Cubic Mg4ZnCd3Ga4 from first principles

Mg4ZnCd3Ga4 was built from MgZnIn (F-43m) by replacing 75% of the Zn by Cd in an ordered pattern, then replacing In by Ga.

Structure relaxed by r2SCAN in our DFT code. Relaxed separately: the hybrid HSE06 (our DFT code), PBEsol (our DFT code) and the machine-learned potential PET-OMAD-S.

Computing times, on virtual CPUs of a shared Intel Xeon server
Method | k-points | One run
r2SCAN (our DFT code) | 5×5×5 | 64 s on 1 CPU
PBEsol (our DFT code) | 5×5×5 | 55 s on 1 CPU
r2SCAN+SOC (our DFT code) | 5×5×5 | 1.8 min on 2 CPUs
MS-PBEl (VASP) | 5×5×5 | not given
HSEsol (our DFT code) | 5×5×5 | 82 s on 8 CPUs
HSE06 (our DFT code) | 5×5×5 | 80 s on 8 CPUs
PET-OMAD-S | n/a | under 1 s on 1 CPU
One run is the wall time to compute the 12-atom cell from scratch, at fixed geometry with those k-points, plus any analysis of its bands, orbitals and charges, which differs between methods.

A machine-learned potential finds that this structure, once disturbed, distorts and gains at least 20 meV per atom. HSE06 tends to make a metal's bands too wide and its moments too large, so a GGA is often nearer to measurement. The density of states is a broadened average over interpolated bands, and can be 20% or more from the value at the Fermi level itself.

Formation energy (eV/atom): r2SCAN gives −0.004, HSE06 gives 0.021, PBEsol gives 0.001, PET-OMAD-S gives 0.000
Volume per atom (Å³): r2SCAN gives 21.29, HSE06 gives 21.89, PBEsol gives 21.10, PET-OMAD-S gives 21.20
Bulk modulus (GPa): PBEsol gives 48, PET-OMAD-S gives 48
Density of states within 0.4 eV of E_F (states/eV per atom): r2SCAN gives 0.33, HSE06 gives 0.32, PBEsol gives 0.35
Highest phonon at Γ (cm⁻¹): r2SCAN gives 242, HSE06 gives 234, PBEsol gives 240, PET-OMAD-S gives 236

It has no band gap in r2SCAN. It has none in HSEsol or HSE06 either.

At 0 K, r2SCAN finds no imaginary vibration at the zone centre.

data_Mg4ZnCd3Ga4
_symmetry_space_group_name_H-M 'P-43m'
_symmetry_Int_Tables_number 215
_cell_length_a 6.346
_cell_length_b 6.346
_cell_length_c 6.346
_cell_angle_alpha 90
_cell_angle_beta 90
_cell_angle_gamma 90
loop_
_atom_site_label
_atom_site_fract_x
_atom_site_fract_y
_atom_site_fract_z
Mg1 0.2397 0.2397 0.2397
Cd1 0 0.5 0.5
Zn1 0 0 0
Ga1 0.2386 0.2386 0.7614